Trigonal RbKCu2Se2 from first principles

This crystal was modelled from RbKAg2Se2 (P-3m1) by replacing Ag by Cu.

Method
We optimised the atoms and lattice with plane-wave r2SCAN in VASP, keeping the symmetry. We then ran the hybrid HSE06 (VASP) on the result.

Computing times, on virtual CPUs of a shared Intel Xeon server
Method | k-points | One run
r2SCAN (VASP) | 6×6×3 | not given
r2SCAN (GPAW) | 6×6×3 | 82 s on 2 CPUs
SCAN (GPAW) | 6×6×3 | 96 s on 2 CPUs
revM11 (VASP) | 4×4×2 | not given
HSE06 (VASP) | 4×4×2 | not given
One run is the wall time to compute the 6-atom cell from scratch, at fixed geometry with those k-points, plus any analysis of its bands, orbitals and charges, which differs between methods.

For the thermal conductivity, force constants were fitted to randomly displaced supercells, with k-meshes of their own, for the phonons' Boltzmann equation with three-phonon, four-phonon and isotope scattering. The crystal is perfect, ordered and at its 0 K volume, and conduction and scattering by electrons are left out. With r2SCAN or PBEsol, half of about 90 measured crystals came within a fifth and nine in ten within a factor of 2, not counting the softest and most anharmonic, for which no value is given. Heat that tunnels between modes is added, by Wigner's formula. Where no program gave Born charges under r2SCAN, PBEsol's were used, which in eleven tests changed a value by up to 4%. A random alloy can conduct several times less than an ordered one, and tens of times less if its masses differ widely.

Structure
The crystal is trigonal, P-3m1 (No. 164), with a = 4.172 Å, c = 9.985 Å. Its sites are K 1b (0, 0, 1/2); Se 2d (2/3, 1/3, 0.259); Rb 1a (0, 0, 0); Cu 2d (1/3, 2/3, 0.259).

Stability
At 0 K, r2SCAN finds no imaginary vibration at the zone centre.

Properties
Band gap (eV): r2SCAN gives 0.57, HSE06 gives 1.33
Formation energy (eV/atom): r2SCAN gives −0.801
Volume per atom (Å³): r2SCAN gives 25.09
Mean lattice thermal conductivity at 300 K (W/(m K)): r2SCAN gives 2.41

In r2SCAN the gap is direct; the valence edge is mainly Cu d and Se p; the conduction edge is mainly Se s, Cu s and Cu d. revM11 typically makes a semiconductor's gap 4.3 eV too wide. The hybrid revM11 in the program VASP disagrees on the band gap, giving 5.95 eV. All-electron WC in the program FLEUR disagrees on the band gap, giving 0.11 eV.